Crystal record: Hg4SeTe3 (Amm2)

This crystal was built from Cd4SeTe3 (Amm2; itself made from CdTe by substitution) by replacing Cd by Hg.

How was it computed?
Structure relaxed by r2SCAN in our DFT code. Relaxed separately: PBEsol (our DFT code).

Computing times, on virtual CPUs of a shared AMD EPYC server
Method | k-points | One run
r2SCAN (our DFT code) | 6×4×4 | 94 s on 1 CPU
PBEsol (our DFT code) | 6×4×4 | 61 s on 1 CPU
MS2 (VASP) | 6×4×4 | not given
TASK (VASP) | 6×4×4 | not given
HSE06 (our DFT code) | 4×2×2 | 1.9 min on 1 CPU
One run is the wall time to compute the 8-atom cell from scratch, at fixed geometry with those k-points, plus any analysis of its bands, orbitals and charges, which differs between methods.

For the thermal conductivity, force constants were fitted to randomly displaced supercells, with k-meshes of their own, for the phonons' Boltzmann equation with three-phonon, four-phonon and isotope scattering. The crystal is perfect, ordered and at its 0 K volume, and conduction and scattering by electrons are left out. With r2SCAN or PBEsol, half of about 90 measured crystals came within a fifth and nine in ten within a factor of 2, not counting the softest and most anharmonic, for which no value is given. Heat that tunnels between modes is added, by Wigner's formula. Where a gap was too narrow for Born charges, long-range dipole forces are left out, which in tests changed a value by up to about 10%. A random alloy can conduct several times less than an ordered one, and tens of times less if its masses differ widely.

Where are the atoms?
data_Hg4SeTe3
_symmetry_space_group_name_H-M 'Amm2'
_symmetry_Int_Tables_number 38
_cell_length_a 4.584
_cell_length_b 9.172
_cell_length_c 12.936
_cell_angle_alpha 90
_cell_angle_beta 90
_cell_angle_gamma 90
loop_
_atom_site_label
_atom_site_fract_x
_atom_site_fract_y
_atom_site_fract_z
Se1 0 0 0.3761
Hg1 0 0.2394 0.254
Hg2 0.5 0 0.4932
Hg3 0.5 0 0.9996
Te1 0.5 0.2504 0.1249
Te2 0 0 0.8732

What does the calculation predict?
Property | r2SCAN | PBEsol
Formation energy (eV/atom) | −0.202 | −0.153
Volume per atom (Å³) | 33.99 | 33.05
Mean lattice thermal conductivity at 300 K (W/(m K)) | 0.62 | 1.30
Bulk modulus (GPa) | n/a | 44

It has no band gap in r2SCAN.

What is known of its stability?
At 0 K, r2SCAN finds no imaginary vibration at the zone centre, though the machine-learned potential PET-OMAD-S finds a vibration that is very soft or unstable.